Crystal record: Sn3GeSb2I2 (Pm)

This crystal was built from Ge2AsI (Pmn21; itself made from SnS by substitution) by replacing 75% of the Ge by Sn in an ordered pattern, then replacing As by Sb.

Structure relaxed by rVV10 in our DFT code. Also run on that structure: the hybrid HSE06@PBE (GPAW) and r2SCAN (our DFT code).

Computing times, on virtual CPUs of a shared Intel Xeon (Granite Rapids) server
Method | k-points | One run
rVV10 (our DFT code) | 9×3×7 | 3.2 min on 2 CPUs
r2SCAN (our DFT code) | 9×3×7 | 4.3 min on 1 CPU
HSE06@PBE (GPAW) | 5×2×4 | not given
One run is the wall time to compute the 8-atom cell from scratch, at fixed geometry with those k-points, plus any analysis of its bands, orbitals and charges, which differs between methods.

The HSE06@PBE k-mesh misses a band edge, which was reached by a step of 0.54 eV along the rVV10 bands. Spin-orbit coupling is left out of the properties listed below, though the crystal holds I. The formation energy's elemental references include the I2 molecule. In r2SCAN, the conduction edge lies off the points of symmetry and was only roughly located, which at times puts the electron mass 10% or more off. In r2SCAN, the valence edge lies off the points of symmetry and was only roughly located, which at times puts the hole mass 10% or more off. The geometry comes from the rVV10 functional, which tends to make lattice constants too large, by up to about 3%.

The crystal is monoclinic (Pm). Its primitive cell in extended XYZ format, in Å:
8
Lattice="4.3727 0 0 0 12.2236 0.0368 0 0.014 5.1179" pbc="T T T"
Sn 0 2.538 1.905
Sn 2.186 4.594 3.251
Sn 2.186 9.627 4.466
Ge 0 7.63 0.686
Sb 0 4.942 0.032
Sb 2.186 7.405 2.421
I 2.186 1.208 0.075
I 0 10.994 2.666

Property | Method and value
Band gap (eV) | rVV10 gives 0.28, HSE06@PBE gives 0.59, r2SCAN gives 0.52
Formation energy (eV/atom) | rVV10 gives −0.287
Volume per atom (Å³) | rVV10 gives 34.19
Harmonic-mean electron mass (m_e) | r2SCAN gives 0.239
Harmonic-mean hole mass (m_e) | r2SCAN gives 0.33